Relaxed structures: LiNbO3

Biaxial strain was applied to LiNbO3 in the (0001) plane. Positive strain is tensile. The atoms and the rest of the lattice relaxed, so that the only stress is the imposed one.

LiNbO3 (R-3c), unstable to distortion according to a learned potential, relaxed in rev-vdW-DF2 (CP2K):
{"group": "R-3c", "cell": {"a": 5.243, "c": 13.731}, "sites": [["Li", "6a", 0, 0, 0.25], ["Nb", "6b", 0, 0, 0], ["O", "18e", 0, 0.3805, 0.25]]}

LiNbO3 (R-3c), -3% biaxial strain in the (0001) plane, relaxed in PBEsol (ABINIT):
{"group": "R-3c", "cell": {"a": 5.024, "c": 13.976}, "sites": [["Li", "6a", 0, 0, 0.25], ["Nb", "6b", 0, 0, 0], ["O", "18e", 0, 0.3724, 0.75]]}

LiNbO3 (R-3c), -3% biaxial strain in the (0001) plane, relaxed in rev-vdW-DF2 (CP2K):
{"group": "R-3c", "cell": {"a": 5.086, "c": 14.049}, "sites": [["Li", "6a", 0, 0, 0.25], ["Nb", "6b", 0, 0, 0], ["O", "18e", 0, 0.3723, 0.25]]}

LiNbO3 (R-3c), -1.5% biaxial strain in the (0001) plane, relaxed in PBEsol (ABINIT):
{"group": "R-3c", "cell": {"a": 5.102, "c": 13.801}, "sites": [["Li", "6a", 0, 0, 0.25], ["Nb", "6b", 0, 0, 0], ["O", "18e", 0, 0.3756, 0.75]]}

LiNbO3 (R-3c), -1.5% biaxial strain in the (0001) plane, relaxed in rev-vdW-DF2 (CP2K):
{"group": "R-3c", "cell": {"a": 5.165, "c": 13.885}, "sites": [["Li", "6a", 0, 0, 0.25], ["Nb", "6b", 0, 0, 0], ["O", "18e", 0, 0.3762, 0.25]]}

LiNbO3 (R-3c), +1.5% biaxial strain in the (0001) plane, relaxed in PBEsol (ABINIT):
{"group": "R-3c", "cell": {"a": 5.257, "c": 13.496}, "sites": [["Li", "6a", 0, 0, 0.25], ["Nb", "6b", 0, 0, 0], ["O", "18e", 0, 0.3841, 0.25]]}

LiNbO3 (R-3c), +1.5% biaxial strain in the (0001) plane, relaxed in rev-vdW-DF2 (CP2K):
{"group": "R-3c", "cell": {"a": 5.322, "c": 13.573}, "sites": [["Li", "6a", 0, 0, 0.25], ["Nb", "6b", 0, 0, 0], ["O", "18e", 0, 0.3841, 0.25]]}

LiNbO3 (R-3c), +3% biaxial strain in the (0001) plane, relaxed in PBEsol (ABINIT):
{"group": "R-3c", "cell": {"a": 5.335, "c": 13.363}, "sites": [["Li", "6a", 0, 0, 0.25], ["Nb", "6b", 0, 0, 0], ["O", "18e", 0, 0.3896, 0.75]]}

LiNbO3 (R-3c), +3% biaxial strain in the (0001) plane, relaxed in PBE (VASP):
{"group": "R-3c", "cell": {"a": 5.379, "c": 13.507}, "sites": [["Li", "6a", 0, 0, 0.25], ["Nb", "6b", 0, 0, 0], ["O", "18e", 0, 0.3908, 0.25]]}

LiNbO3 (R-3c), +3% biaxial strain in the (0001) plane, relaxed in r2SCAN (VASP):
{"group": "R-3c", "cell": {"a": 5.341, "c": 13.393}, "sites": [["Li", "6a", 0, 0, 0.25], ["Nb", "6b", 0, 0, 0], ["O", "18e", 0, 0.388, 0.75]]}

LiNbO3 (R-3c), +3% biaxial strain in the (0001) plane, relaxed in rev-vdW-DF2 (CP2K):
{"group": "R-3c", "cell": {"a": 5.401, "c": 13.437}, "sites": [["Li", "6a", 0, 0, 0.25], ["Nb", "6b", 0, 0, 0], ["O", "18e", 0, 0.3891, 0.25]]}

LiNbO3 (R-3c), +3% biaxial strain in the (0001) plane, other dimensions held, relaxed in PBEsol (ABINIT):
{"group": "R-3c", "cell": {"a": 5.335, "c": 13.642}, "sites": [["Li", "6a", 0, 0, 0.25], ["Nb", "6b", 0, 0, 0], ["O", "18e", 0, 0.3929, 0.75]]}

LiNbO3 (R-3c), +3% biaxial strain in the (0001) plane, other dimensions held, relaxed in rev-vdW-DF2 (CP2K):
{"group": "R-3c", "cell": {"a": 5.401, "c": 13.731}, "sites": [["Li", "6a", 0, 0, 0.25], ["Nb", "6b", 0, 0, 0], ["O", "18e", 0, 0.3932, 0.25]]}
